Crystal record: Tl2HfZrS4Cl2 (Pm)

Tl2HfZrS4Cl2 was derived from TlHfS2Cl (P21/m) by replacing 50% of the Hf by Zr in an ordered pattern.

How was it computed?
We optimised the atoms and lattice with plane-wave HSE06 in our DFT code, keeping the symmetry. For comparison we relaxed it with r2SCAN (our DFT code) and r2SCAN+SOC (our DFT code).

Computing times, on virtual CPUs of a shared AMD EPYC server
Method | k-points | One run
HSE06 (our DFT code) | 3×7×3 | 2 min on 2 CPUs
r2SCAN (our DFT code) | 3×7×3 | 82 s on 1 CPU
r2SCAN+SOC (our DFT code) | 3×7×3 | 76 s on 2 CPUs
HISS (our DFT code) | 2×4×2 | 2 min on 1 CPU
One run is the wall time to compute the 10-atom cell from scratch, at fixed geometry with those k-points, plus any analysis of its bands, orbitals and charges, which differs between methods. Semilocal runs correct the energies, forces and stresses of HISS (our DFT code) for a coarse k-mesh, and a single run's time leaves them out.

The formation energy's elemental references include the S8 molecule.

Where are the atoms?
{"space_group": "Pm (No. 6)", "abc_angstrom": [8.508, 3.721, 8.916], "angles": [90, 104.64, 90], "sites": [["S", "1b", 0.1412, 0.5, 0.8844], ["S", "1a", 0.8605, 0, 0.1164], ["S", "1b", 0.5417, 0.5, 0.8488], ["S", "1a", 0.4564, 0, 0.1498], ["Cl", "1b", 0.7475, 0.5, 0.429], ["Cl", "1a", 0.2485, 0, 0.5734], ["Zr", "1b", 0.6715, 0.5, 0.1455], ["Hf", "1a", 0.3295, 0, 0.8549], ["Tl", "1b", 0.1827, 0.5, 0.2504], ["Tl", "1a", 0.8205, 0, 0.7473]]}

What is known of its stability?
At 0 K, HSE06 finds no imaginary vibration at the zone centre.

What does the calculation predict?
Property | Method and value
Band gap (eV) | HSE06 gives 2.07, r2SCAN gives 1.55, r2SCAN+SOC gives 1.53
Formation energy (eV/atom) | HSE06 gives −1.479, r2SCAN gives −1.570, r2SCAN+SOC gives −1.534
Volume per atom (Å³) | HSE06 gives 27.31, r2SCAN gives 26.82, r2SCAN+SOC gives 26.70

In HSE06 the gap is nearly direct. LDA in the program GPAW disagrees on the volume per atom, giving 24.06 Å³. PBEsol in our DFT code disagrees on the band gap, giving 0.98 eV.